Relaxed structures: AgSbAsI

In AgSbAsI, every Sb atom was replaced by P or Bi. Each began in the structure of AgSbAsI, and the atoms and the lattice relaxed within its symmetry.

AgSbAsI (Pmc21), unstable to distortion according to a learned potential, relaxed in PBE (SIESTA):
{"group": "Pmc2_1", "cell": {"a": 3.714, "b": 5.321, "c": 12.443}, "sites": [["Ag", "2b", 0.5, 0.2032, 0.3795], ["As", "2a", 0, 0.4424, 0.8609], ["I", "2b", 0.5, 0.0086, 0.107], ["Sb", "2a", 0, 0.4834, 0.6525]]}

AgBiAsI (Pmc21), unstable to distortion according to a learned potential, relaxed in PBE (SIESTA):
{"group": "Pmc2_1", "cell": {"a": 3.81, "b": 5.476, "c": 12.53}, "sites": [["Ag", "2b", 0.5, 0.2344, 0.3831], ["As", "2a", 0, 0.4384, 0.8642], ["Bi", "2a", 0, 0.4905, 0.6509], ["I", "2b", 0.5, 0.0052, 0.1018]]}
